Relaxed structures: Sr2Zn2GeSn

In Sr2Zn2GeSn, every Sr atom was replaced by Na, Ca or La. Each began in the structure of Sr2Zn2GeSn, and the atoms and the lattice relaxed within its symmetry.

Sr2Zn2GeSn (P-6m2), relaxed in SCAN+rVV10 (VASP):
{"group": "P-6m2", "cell": {"a": 4.444, "c": 9.076}, "sites": [["Ge", "1e", "2/3", "1/3", 0], ["Sn", "1d", "1/3", "2/3", 0.5], ["Sr", "2g", 0, 0, 0.2412], ["Zn", "1c", "1/3", "2/3", 0], ["Zn", "1f", "2/3", "1/3", 0.5]]}

Sr2Zn2GeSn (P-6m2), relaxed in optB88-vdW (CP2K):
{"group": "P-6m2", "cell": {"a": 4.563, "c": 9.01}, "sites": [["Ge", "1e", "2/3", "1/3", 0], ["Sn", "1d", "1/3", "2/3", 0.5], ["Sr", "2g", 0, 0, 0.2408], ["Zn", "1c", "1/3", "2/3", 0], ["Zn", "1f", "2/3", "1/3", 0.5]]}

Na2Zn2GeSn (P-6m2), unstable to distortion according to a learned potential, relaxed in PBEsol (our DFT code):
{"group": "P-6m2", "cell": {"a": 4.556, "c": 6.847}, "sites": [["Ge", "1e", "2/3", "1/3", 0], ["Na", "2g", 0, 0, 0.2396], ["Sn", "1d", "1/3", "2/3", 0.5], ["Zn", "1c", "1/3", "2/3", 0], ["Zn", "1f", "2/3", "1/3", 0.5]]}

Na2Zn2GeSn (P-6m2), unstable to distortion according to a learned potential, relaxed in r2SCAN (our DFT code):
{"group": "P-6m2", "cell": {"a": 4.528, "c": 7.199}, "sites": [["Ge", "1e", "2/3", "1/3", 0], ["Na", "2g", 0, 0, 0.2383], ["Sn", "1d", "1/3", "2/3", 0.5], ["Zn", "1c", "1/3", "2/3", 0], ["Zn", "1f", "2/3", "1/3", 0.5]]}

Na2Zn2GeSn (P-6m2), unstable to distortion according to a learned potential, relaxed in SCAN+rVV10 (VASP):
{"group": "P-6m2", "cell": {"a": 4.525, "c": 6.841}, "sites": [["Ge", "1e", "2/3", "1/3", 0], ["Na", "2g", 0, 0, 0.2405], ["Sn", "1d", "1/3", "2/3", 0.5], ["Zn", "1c", "1/3", "2/3", 0], ["Zn", "1f", "2/3", "1/3", 0.5]]}

Na2Zn2GeSn (P-6m2), unstable to distortion according to a learned potential, relaxed in HSE06 (our DFT code):
{"group": "P-6m2", "cell": {"a": 4.608, "c": 6.921}, "sites": [["Ge", "1e", "2/3", "1/3", 0], ["Na", "2g", 0, 0, 0.2397], ["Sn", "1d", "1/3", "2/3", 0.5], ["Zn", "1c", "1/3", "2/3", 0], ["Zn", "1f", "2/3", "1/3", 0.5]]}

Ca2Zn2GeSn (P-6m2), unstable to distortion according to a learned potential, relaxed in SCAN+rVV10 (VASP):
{"group": "P-6m2", "cell": {"a": 4.38, "c": 8.277}, "sites": [["Ca", "2g", 0, 0, 0.2415], ["Ge", "1e", "2/3", "1/3", 0], ["Sn", "1d", "1/3", "2/3", 0.5], ["Zn", "1c", "1/3", "2/3", 0], ["Zn", "1f", "2/3", "1/3", 0.5]]}

Ca2Zn2GeSn (P-6m2), unstable to distortion according to a learned potential, relaxed in optB88-vdW (CP2K):
{"group": "P-6m2", "cell": {"a": 4.505, "c": 8.089}, "sites": [["Ca", "2g", 0, 0, 0.2412], ["Ge", "1e", "2/3", "1/3", 0], ["Sn", "1d", "1/3", "2/3", 0.5], ["Zn", "1c", "1/3", "2/3", 0], ["Zn", "1f", "2/3", "1/3", 0.5]]}

La2Zn2GeSn (P-6m2), relaxed in PBEsol (our DFT code):
{"group": "P-6m2", "cell": {"a": 4.364, "c": 8.691}, "sites": [["Ge", "1e", "2/3", "1/3", 0], ["La", "2g", 0, 0, 0.2425], ["Sn", "1d", "1/3", "2/3", 0.5], ["Zn", "1c", "1/3", "2/3", 0], ["Zn", "1f", "2/3", "1/3", 0.5]]}

La2Zn2GeSn (P-6m2), relaxed in SCAN+rVV10 (VASP):
{"group": "P-6m2", "cell": {"a": 4.353, "c": 8.86}, "sites": [["Ge", "1e", "2/3", "1/3", 0], ["La", "2g", 0, 0, 0.2423], ["Sn", "1d", "1/3", "2/3", 0.5], ["Zn", "1c", "1/3", "2/3", 0], ["Zn", "1f", "2/3", "1/3", 0.5]]}

La2Zn2GeSn (P-6m2), relaxed in HSE06 (our DFT code):
{"group": "P-6m2", "cell": {"a": 4.411, "c": 8.855}, "sites": [["Ge", "1e", "2/3", "1/3", 0], ["La", "2g", 0, 0, 0.2429], ["Sn", "1d", "1/3", "2/3", 0.5], ["Zn", "1c", "1/3", "2/3", 0], ["Zn", "1f", "2/3", "1/3", 0.5]]}

Ca2Zn2GeSn (P-6m2), held on the lattice of Sr2Zn2GeSn, relaxed in PBEsol (our DFT code):
{"group": "P-6m2", "cell": {"a": 4.453, "c": 8.922}, "sites": [["Ca", "2g", 0, 0, 0.2402], ["Ge", "1e", "2/3", "1/3", 0], ["Sn", "1d", "1/3", "2/3", 0.5], ["Zn", "1c", "1/3", "2/3", 0], ["Zn", "1f", "2/3", "1/3", 0.5]]}

Ca2Zn2GeSn (P-6m2), held on the lattice of Sr2Zn2GeSn, relaxed in r2SCAN (our DFT code):
{"group": "P-6m2", "cell": {"a": 4.48, "c": 9.112}, "sites": [["Ca", "2g", 0, 0, 0.241], ["Ge", "1e", "2/3", "1/3", 0], ["Sn", "1d", "1/3", "2/3", 0.5], ["Zn", "1c", "1/3", "2/3", 0], ["Zn", "1f", "2/3", "1/3", 0.5]]}

Ca2Zn2GeSn (P-6m2), held on the lattice of Sr2Zn2GeSn, relaxed in SCAN+rVV10 (VASP):
{"group": "P-6m2", "cell": {"a": 4.445, "c": 9.075}, "sites": [["Ca", "2g", 0, 0, 0.2392], ["Ge", "1e", "2/3", "1/3", 0], ["Sn", "1d", "1/3", "2/3", 0.5], ["Zn", "1c", "1/3", "2/3", 0], ["Zn", "1f", "2/3", "1/3", 0.5]]}

Ca2Zn2GeSn (P-6m2), held on the lattice of Sr2Zn2GeSn, relaxed in HSE06 (our DFT code):
{"group": "P-6m2", "cell": {"a": 4.519, "c": 9.063}, "sites": [["Ca", "2g", 0, 0, 0.2419], ["Ge", "1e", "2/3", "1/3", 0], ["Sn", "1d", "1/3", "2/3", 0.5], ["Zn", "1c", "1/3", "2/3", 0], ["Zn", "1f", "2/3", "1/3", 0.5]]}
